Relaxed structures: BaSrHf2O6

Hydrostatic pressure was applied to BaSrHf2O6. The atoms and the lattice relaxed at each pressure.

BaSrHf2O6 (P4/mmm), at 2.5 GPa, relaxed in PBE (Quantum ESPRESSO):
{"group": "P4/mmm", "cell": {"a": 4.158, "c": 8.316}, "sites": [["Ba", "1b", 0, 0, 0.5], ["Hf", "2h", 0.5, 0.5, 0.2467], ["O", "1c", 0.5, 0.5, 0], ["O", "1d", 0.5, 0.5, 0.5], ["O", "4i", 0, 0.5, 0.2434], ["Sr", "1a", 0, 0, 0]]}

BaSrHf2O6 (P4/mmm), at 5 GPa, relaxed in PBE (Quantum ESPRESSO):
{"group": "P4/mmm", "cell": {"a": 4.138, "c": 8.276}, "sites": [["Ba", "1b", 0, 0, 0.5], ["Hf", "2h", 0.5, 0.5, 0.2468], ["O", "1c", 0.5, 0.5, 0], ["O", "1d", 0.5, 0.5, 0.5], ["O", "4i", 0, 0.5, 0.2433], ["Sr", "1a", 0, 0, 0]]}

BaSrHf2O6 (P4/mmm), at 7.5 GPa, relaxed in PBE (Quantum ESPRESSO):
{"group": "P4/mmm", "cell": {"a": 4.12, "c": 8.238}, "sites": [["Ba", "1b", 0, 0, 0.5], ["Hf", "2h", 0.5, 0.5, 0.2468], ["O", "1c", 0.5, 0.5, 0], ["O", "1d", 0.5, 0.5, 0.5], ["O", "4i", 0, 0.5, 0.2432], ["Sr", "1a", 0, 0, 0]]}

BaSrHf2O6 (P4/mmm), at 10 GPa, relaxed in PBE (Quantum ESPRESSO):
{"group": "P4/mmm", "cell": {"a": 4.102, "c": 8.203}, "sites": [["Ba", "1b", 0, 0, 0.5], ["Hf", "2h", 0.5, 0.5, 0.2469], ["O", "1c", 0.5, 0.5, 0], ["O", "1d", 0.5, 0.5, 0.5], ["O", "4i", 0, 0.5, 0.243], ["Sr", "1a", 0, 0, 0]]}
